Relaxed structures: Mg2Zn5S7

In Mg2Zn5S7, every Mg atom was replaced by Be, Sn, Hg or Pb. Each began in the structure of Mg2Zn5S7, and the atoms and the lattice relaxed within its symmetry.

Mg2Zn5S7 (R3m), relaxed in PBEsol (our DFT code):
{"group": "R3m", "cell": {"a": 3.836, "c": 66.317}, "sites": [["Mg", "3a", 0, 0, 0.4303], ["Mg", "3a", 0, 0, 0.7128], ["S", "3a", 0, 0, 0.0325], ["S", "3a", 0, 0, 0.3195], ["S", "3a", 0, 0, 0.4673], ["S", "3a", 0, 0, 0.5602], ["S", "3a", 0, 0, 0.7497], ["S", "3a", 0, 0, 0.8471], ["S", "3a", 0, 0, 0.9398], ["Zn", "3a", 0, 0, 0.2845], ["Zn", "3a", 0, 0, 0.5252], ["Zn", "3a", 0, 0, 0.8121], ["Zn", "3a", 0, 0, 0.9048], ["Zn", "3a", 0, 0, 0.9975]]}

Mg2Zn5S7 (R3m), relaxed in r2SCAN+rVV10 (our DFT code):
{"group": "R3m", "cell": {"a": 3.843, "c": 66.364}, "sites": [["Mg", "3a", 0, 0, 0.2871], ["Mg", "3a", 0, 0, 0.5699], ["S", "3a", 0, 0, 0.0601], ["S", "3a", 0, 0, 0.153], ["S", "3a", 0, 0, 0.2503], ["S", "3a", 0, 0, 0.4398], ["S", "3a", 0, 0, 0.533], ["S", "3a", 0, 0, 0.6803], ["S", "3a", 0, 0, 0.9672], ["Zn", "3a", 0, 0, 0.0023], ["Zn", "3a", 0, 0, 0.0952], ["Zn", "3a", 0, 0, 0.1881], ["Zn", "3a", 0, 0, 0.4749], ["Zn", "3a", 0, 0, 0.7154]]}

Mg2Zn5S7 (R3m), relaxed in HSE06 (our DFT code):
{"group": "R3m", "cell": {"a": 3.879, "c": 66.795}, "sites": [["Mg", "3a", 0, 0, 0.4298], ["Mg", "3a", 0, 0, 0.7131], ["S", "3a", 0, 0, 0.0332], ["S", "3a", 0, 0, 0.32], ["S", "3a", 0, 0, 0.4666], ["S", "3a", 0, 0, 0.5601], ["S", "3a", 0, 0, 0.7498], ["S", "3a", 0, 0, 0.8467], ["S", "3a", 0, 0, 0.94], ["Zn", "3a", 0, 0, 0.2848], ["Zn", "3a", 0, 0, 0.5249], ["Zn", "3a", 0, 0, 0.8116], ["Zn", "3a", 0, 0, 0.9048], ["Zn", "3a", 0, 0, 0.9981]]}

Mg2Zn5S7 (R3m), relaxed in HISS (our DFT code):
{"group": "R3m", "cell": {"a": 3.856, "c": 66.491}, "sites": [["Mg", "3a", 0, 0, 0.4299], ["Mg", "3a", 0, 0, 0.713], ["S", "3a", 0, 0, 0.033], ["S", "3a", 0, 0, 0.3199], ["S", "3a", 0, 0, 0.4668], ["S", "3a", 0, 0, 0.5601], ["S", "3a", 0, 0, 0.7497], ["S", "3a", 0, 0, 0.8469], ["S", "3a", 0, 0, 0.9399], ["Zn", "3a", 0, 0, 0.2847], ["Zn", "3a", 0, 0, 0.525], ["Zn", "3a", 0, 0, 0.8117], ["Zn", "3a", 0, 0, 0.9048], ["Zn", "3a", 0, 0, 0.9979]]}

Mg2Zn5S7 (R3m), relaxed in PBEsol+D3(BJ) (SIESTA):
{"group": "R3m", "cell": {"a": 3.829, "c": 66.078}, "sites": [["Mg", "3a", 0, 0, 0.2872], ["Mg", "3a", 0, 0, 0.5697], ["S", "3a", 0, 0, 0.0602], ["S", "3a", 0, 0, 0.1528], ["S", "3a", 0, 0, 0.2503], ["S", "3a", 0, 0, 0.4397], ["S", "3a", 0, 0, 0.5327], ["S", "3a", 0, 0, 0.6805], ["S", "3a", 0, 0, 0.9675], ["Zn", "3a", 0, 0, 0.0026], ["Zn", "3a", 0, 0, 0.0952], ["Zn", "3a", 0, 0, 0.1878], ["Zn", "3a", 0, 0, 0.4748], ["Zn", "3a", 0, 0, 0.7156]]}

Be2Zn5S7 (R3m), relaxed in PBEsol (our DFT code):
{"group": "R3m", "cell": {"a": 3.681, "c": 63.669}, "sites": [["Be", "3a", 0, 0, 0.4263], ["Be", "3a", 0, 0, 0.7169], ["S", "3a", 0, 0, 0.0405], ["S", "3a", 0, 0, 0.3241], ["S", "3a", 0, 0, 0.4592], ["S", "3a", 0, 0, 0.5583], ["S", "3a", 0, 0, 0.7497], ["S", "3a", 0, 0, 0.8421], ["S", "3a", 0, 0, 0.9412], ["Zn", "3a", 0, 0, 0.0042], ["Zn", "3a", 0, 0, 0.2879], ["Zn", "3a", 0, 0, 0.5221], ["Zn", "3a", 0, 0, 0.8059], ["Zn", "3a", 0, 0, 0.905]]}

Be2Zn5S7 (R3m), relaxed in r2SCAN+rVV10 (our DFT code):
{"group": "R3m", "cell": {"a": 3.69, "c": 63.882}, "sites": [["Be", "3a", 0, 0, 0.2831], ["Be", "3a", 0, 0, 0.5736], ["S", "3a", 0, 0, 0.0589], ["S", "3a", 0, 0, 0.1579], ["S", "3a", 0, 0, 0.2503], ["S", "3a", 0, 0, 0.4416], ["S", "3a", 0, 0, 0.5407], ["S", "3a", 0, 0, 0.676], ["S", "3a", 0, 0, 0.9597], ["Zn", "3a", 0, 0, 0.095], ["Zn", "3a", 0, 0, 0.194], ["Zn", "3a", 0, 0, 0.4778], ["Zn", "3a", 0, 0, 0.7122], ["Zn", "3a", 0, 0, 0.9959]]}

Be2Zn5S7 (R3m), relaxed in HISS (our DFT code):
{"group": "R3m", "cell": {"a": 3.701, "c": 63.986}, "sites": [["Be", "3a", 0, 0, 0.2829], ["Be", "3a", 0, 0, 0.5736], ["S", "3a", 0, 0, 0.0588], ["S", "3a", 0, 0, 0.158], ["S", "3a", 0, 0, 0.2503], ["S", "3a", 0, 0, 0.4417], ["S", "3a", 0, 0, 0.5409], ["S", "3a", 0, 0, 0.6758], ["S", "3a", 0, 0, 0.9594], ["Zn", "3a", 0, 0, 0.095], ["Zn", "3a", 0, 0, 0.1942], ["Zn", "3a", 0, 0, 0.4779], ["Zn", "3a", 0, 0, 0.7121], ["Zn", "3a", 0, 0, 0.9958]]}

Sn2Zn5S7 (R3m), unstable to distortion according to a learned potential, relaxed in PBEsol (our DFT code):
{"group": "R3m", "cell": {"a": 3.794, "c": 73.458}, "sites": [["S", "3a", 0, 0, 0.0628], ["S", "3a", 0, 0, 0.1469], ["S", "3a", 0, 0, 0.2507], ["S", "3a", 0, 0, 0.4382], ["S", "3a", 0, 0, 0.5226], ["S", "3a", 0, 0, 0.6873], ["S", "3a", 0, 0, 0.9788], ["Sn", "3a", 0, 0, 0.2911], ["Sn", "3a", 0, 0, 0.5635], ["Zn", "3a", 0, 0, 0.0109], ["Zn", "3a", 0, 0, 0.0949], ["Zn", "3a", 0, 0, 0.1791], ["Zn", "3a", 0, 0, 0.4703], ["Zn", "3a", 0, 0, 0.7195]]}

Sn2Zn5S7 (R3m), unstable to distortion according to a learned potential, relaxed in r2SCAN+rVV10 (our DFT code):
{"group": "R3m", "cell": {"a": 3.803, "c": 74.035}, "sites": [["S", "3a", 0, 0, 0.0629], ["S", "3a", 0, 0, 0.1465], ["S", "3a", 0, 0, 0.2504], ["S", "3a", 0, 0, 0.438], ["S", "3a", 0, 0, 0.522], ["S", "3a", 0, 0, 0.6876], ["S", "3a", 0, 0, 0.9793], ["Sn", "3a", 0, 0, 0.2919], ["Sn", "3a", 0, 0, 0.5635], ["Zn", "3a", 0, 0, 0.0114], ["Zn", "3a", 0, 0, 0.0949], ["Zn", "3a", 0, 0, 0.1786], ["Zn", "3a", 0, 0, 0.4701], ["Zn", "3a", 0, 0, 0.7198]]}

Sn2Zn5S7 (R3m), unstable to distortion according to a learned potential, relaxed in HSE06 (our DFT code):
{"group": "R3m", "cell": {"a": 3.854, "c": 74.534}, "sites": [["S", "3a", 0, 0, 0.0626], ["S", "3a", 0, 0, 0.1464], ["S", "3a", 0, 0, 0.2504], ["S", "3a", 0, 0, 0.4378], ["S", "3a", 0, 0, 0.522], ["S", "3a", 0, 0, 0.6873], ["S", "3a", 0, 0, 0.9788], ["Sn", "3a", 0, 0, 0.292], ["Sn", "3a", 0, 0, 0.5639], ["Zn", "3a", 0, 0, 0.0114], ["Zn", "3a", 0, 0, 0.0951], ["Zn", "3a", 0, 0, 0.1788], ["Zn", "3a", 0, 0, 0.4704], ["Zn", "3a", 0, 0, 0.7198]]}

Sn2Zn5S7 (R3m), unstable to distortion according to a learned potential, relaxed in HISS (our DFT code):
{"group": "R3m", "cell": {"a": 3.827, "c": 74.392}, "sites": [["S", "3a", 0, 0, 0.0208], ["S", "3a", 0, 0, 0.3125], ["S", "3a", 0, 0, 0.4785], ["S", "3a", 0, 0, 0.5623], ["S", "3a", 0, 0, 0.7499], ["S", "3a", 0, 0, 0.8539], ["S", "3a", 0, 0, 0.9373], ["Sn", "3a", 0, 0, 0.4362], ["Sn", "3a", 0, 0, 0.7075], ["Zn", "3a", 0, 0, 0.28], ["Zn", "3a", 0, 0, 0.5298], ["Zn", "3a", 0, 0, 0.8215], ["Zn", "3a", 0, 0, 0.9049], ["Zn", "3a", 0, 0, 0.9882]]}

Hg2Zn5S7 (R3m), relaxed in PBEsol (our DFT code):
{"group": "R3m", "cell": {"a": 3.868, "c": 67.533}, "sites": [["Hg", "3a", 0, 0, 0.4328], ["Hg", "3a", 0, 0, 0.7126], ["S", "3a", 0, 0, 0.0294], ["S", "3a", 0, 0, 0.3178], ["S", "3a", 0, 0, 0.4698], ["S", "3a", 0, 0, 0.5605], ["S", "3a", 0, 0, 0.7493], ["S", "3a", 0, 0, 0.8485], ["S", "3a", 0, 0, 0.939], ["Zn", "3a", 0, 0, 0.2834], ["Zn", "3a", 0, 0, 0.5261], ["Zn", "3a", 0, 0, 0.8141], ["Zn", "3a", 0, 0, 0.9048], ["Zn", "3a", 0, 0, 0.9953]]}

Hg2Zn5S7 (R3m), relaxed in r2SCAN+rVV10 (our DFT code):
{"group": "R3m", "cell": {"a": 3.871, "c": 67.891}, "sites": [["Hg", "3a", 0, 0, 0.4331], ["Hg", "3a", 0, 0, 0.7127], ["S", "3a", 0, 0, 0.0291], ["S", "3a", 0, 0, 0.3176], ["S", "3a", 0, 0, 0.47], ["S", "3a", 0, 0, 0.5605], ["S", "3a", 0, 0, 0.7493], ["S", "3a", 0, 0, 0.8485], ["S", "3a", 0, 0, 0.9389], ["Zn", "3a", 0, 0, 0.2833], ["Zn", "3a", 0, 0, 0.5263], ["Zn", "3a", 0, 0, 0.8142], ["Zn", "3a", 0, 0, 0.9048], ["Zn", "3a", 0, 0, 0.9951]]}

Hg2Zn5S7 (R3m), relaxed in HSE06 (our DFT code):
{"group": "R3m", "cell": {"a": 3.921, "c": 68.073}, "sites": [["Hg", "3a", 0, 0, 0.2874], ["Hg", "3a", 0, 0, 0.5677], ["S", "3a", 0, 0, 0.0608], ["S", "3a", 0, 0, 0.1518], ["S", "3a", 0, 0, 0.2505], ["S", "3a", 0, 0, 0.4395], ["S", "3a", 0, 0, 0.5306], ["S", "3a", 0, 0, 0.6819], ["S", "3a", 0, 0, 0.9701], ["Zn", "3a", 0, 0, 0.0044], ["Zn", "3a", 0, 0, 0.0953], ["Zn", "3a", 0, 0, 0.1863], ["Zn", "3a", 0, 0, 0.474], ["Zn", "3a", 0, 0, 0.7164]]}

Hg2Zn5S7 (R3m), relaxed in HISS (our DFT code):
{"group": "R3m", "cell": {"a": 3.894, "c": 67.672}, "sites": [["Hg", "3a", 0, 0, 0.2874], ["Hg", "3a", 0, 0, 0.5676], ["S", "3a", 0, 0, 0.0608], ["S", "3a", 0, 0, 0.1518], ["S", "3a", 0, 0, 0.2505], ["S", "3a", 0, 0, 0.4396], ["S", "3a", 0, 0, 0.5306], ["S", "3a", 0, 0, 0.6819], ["S", "3a", 0, 0, 0.97], ["Zn", "3a", 0, 0, 0.0044], ["Zn", "3a", 0, 0, 0.0952], ["Zn", "3a", 0, 0, 0.1863], ["Zn", "3a", 0, 0, 0.474], ["Zn", "3a", 0, 0, 0.7164]]}

Pb2Zn5S7 (R3m), unstable to distortion according to a learned potential, relaxed in PBEsol (our DFT code):
{"group": "R3m", "cell": {"a": 3.843, "c": 73.5}, "sites": [["Pb", "3a", 0, 0, 0.2917], ["Pb", "3a", 0, 0, 0.563], ["S", "3a", 0, 0, 0.0628], ["S", "3a", 0, 0, 0.1461], ["S", "3a", 0, 0, 0.251], ["S", "3a", 0, 0, 0.4378], ["S", "3a", 0, 0, 0.5215], ["S", "3a", 0, 0, 0.6877], ["S", "3a", 0, 0, 0.9797], ["Zn", "3a", 0, 0, 0.0118], ["Zn", "3a", 0, 0, 0.095], ["Zn", "3a", 0, 0, 0.1784], ["Zn", "3a", 0, 0, 0.4701], ["Zn", "3a", 0, 0, 0.72]]}

Pb2Zn5S7 (R3m), unstable to distortion according to a learned potential, relaxed in r2SCAN+rVV10 (our DFT code):
{"group": "R3m", "cell": {"a": 3.851, "c": 73.864}, "sites": [["Pb", "3a", 0, 0, 0.292], ["Pb", "3a", 0, 0, 0.563], ["S", "3a", 0, 0, 0.0628], ["S", "3a", 0, 0, 0.1459], ["S", "3a", 0, 0, 0.2509], ["S", "3a", 0, 0, 0.4377], ["S", "3a", 0, 0, 0.5212], ["S", "3a", 0, 0, 0.6878], ["S", "3a", 0, 0, 0.9799], ["Zn", "3a", 0, 0, 0.012], ["Zn", "3a", 0, 0, 0.0951], ["Zn", "3a", 0, 0, 0.1781], ["Zn", "3a", 0, 0, 0.4699], ["Zn", "3a", 0, 0, 0.7201]]}

Pb2Zn5S7 (R3m), unstable to distortion according to a learned potential, relaxed in HSE06 (our DFT code):
{"group": "R3m", "cell": {"a": 3.903, "c": 74.317}, "sites": [["Pb", "3a", 0, 0, 0.2922], ["Pb", "3a", 0, 0, 0.5635], ["S", "3a", 0, 0, 0.0626], ["S", "3a", 0, 0, 0.1459], ["S", "3a", 0, 0, 0.2508], ["S", "3a", 0, 0, 0.4376], ["S", "3a", 0, 0, 0.5213], ["S", "3a", 0, 0, 0.6875], ["S", "3a", 0, 0, 0.9794], ["Zn", "3a", 0, 0, 0.012], ["Zn", "3a", 0, 0, 0.0952], ["Zn", "3a", 0, 0, 0.1784], ["Zn", "3a", 0, 0, 0.4702], ["Zn", "3a", 0, 0, 0.7201]]}

Pb2Zn5S7 (R3m), unstable to distortion according to a learned potential, relaxed in HISS (our DFT code):
{"group": "R3m", "cell": {"a": 3.874, "c": 74.064}, "sites": [["Pb", "3a", 0, 0, 0.2924], ["Pb", "3a", 0, 0, 0.5635], ["S", "3a", 0, 0, 0.0626], ["S", "3a", 0, 0, 0.1457], ["S", "3a", 0, 0, 0.2507], ["S", "3a", 0, 0, 0.4375], ["S", "3a", 0, 0, 0.5211], ["S", "3a", 0, 0, 0.6876], ["S", "3a", 0, 0, 0.9796], ["Zn", "3a", 0, 0, 0.0122], ["Zn", "3a", 0, 0, 0.0952], ["Zn", "3a", 0, 0, 0.1782], ["Zn", "3a", 0, 0, 0.4701], ["Zn", "3a", 0, 0, 0.7202]]}

Pb2Zn5S7 (R3m), unstable to distortion according to a learned potential, relaxed in PBEsol+D3(BJ) (SIESTA):
{"group": "R3m", "cell": {"a": 3.829, "c": 73.137}, "sites": [["Pb", "3a", 0, 0, 0.2911], ["Pb", "3a", 0, 0, 0.5627], ["S", "3a", 0, 0, 0.0629], ["S", "3a", 0, 0, 0.1463], ["S", "3a", 0, 0, 0.2512], ["S", "3a", 0, 0, 0.4379], ["S", "3a", 0, 0, 0.522], ["S", "3a", 0, 0, 0.6877], ["S", "3a", 0, 0, 0.9795], ["Zn", "3a", 0, 0, 0.0117], ["Zn", "3a", 0, 0, 0.0951], ["Zn", "3a", 0, 0, 0.1785], ["Zn", "3a", 0, 0, 0.4701], ["Zn", "3a", 0, 0, 0.7199]]}
